Crystal record: LiTcCl6 (C2/m)

The starting structure is a calculated one from the Alexandria database (agm003767632).

Our DFT code relaxed the cell in rVV10, with our DFT code's soft PAW datasets, plane waves to 500 eV, Gaussian smearing of 0.1 eV. A copy was also relaxed with BEEF-vdW (VASP).

Computing times, on virtual CPUs of a shared Intel Xeon server
Method | k-points | One run
rVV10 (our DFT code) | 8×8×7 | 4.9 min on 1 CPU
BEEF-vdW (VASP) | 8×8×7 | not given
r2SCAN+rVV10 (our DFT code) | 8×8×7 | 2.4 min on 1 CPU
HISS (our DFT code) | 4×4×4 | 4.2 min on 2 CPUs
HSE06 (our DFT code) | 8×8×7 | 4.3 min on 12 CPUs
One run is the wall time to compute the 8-atom cell from scratch, at fixed geometry with those k-points, plus any analysis of its bands, orbitals and charges, which differs between methods.

BEEF-vdW is a GGA with nonlocal correlation for dispersion forces, fitted with surface chemistry in mind. The density of states is a broadened average over interpolated bands, and can be 20% or more from the value at the Fermi level itself. The geometry comes from the rVV10 functional, which tends to make lattice constants too large, by up to about 3%.

{"space_group": "C2/m (No. 12)", "abc_angstrom": [6.1, 10.33, 6.038], "angles": [90, 110.67, 90], "sites": [["Li", "2a", 0, 0, 0], ["Cl", "4i", 0.2641, 0, 0.7278], ["Cl", "8j", 0.263, 0.1616, 0.2562], ["Tc", "2d", 0, 0.5, 0.5]]}

Formation energy (eV/atom): rVV10 gives −1.064, BEEF-vdW gives −0.960
Volume per atom (Å³): rVV10 gives 22.25, BEEF-vdW gives 25.65
Bulk modulus (GPa): rVV10 gives 22
Density of states at E_F (states/eV per atom): rVV10 gives 1.21, BEEF-vdW gives 1.46
Shear modulus (GPa): rVV10 gives 10
Highest phonon at Γ (cm⁻¹): rVV10 gives 350

It has no band gap in rVV10, and the states at the Fermi level are mainly Tc d and Cl p. Local-orbital LDA in the program SIESTA disagrees on the volume per atom, giving 20.03 Å³. PBEsol+DMFT in the program w2dynamics has no result, as its self-consistent loop didn't settle.

At 0 K, rVV10 finds no imaginary vibration at the zone centre.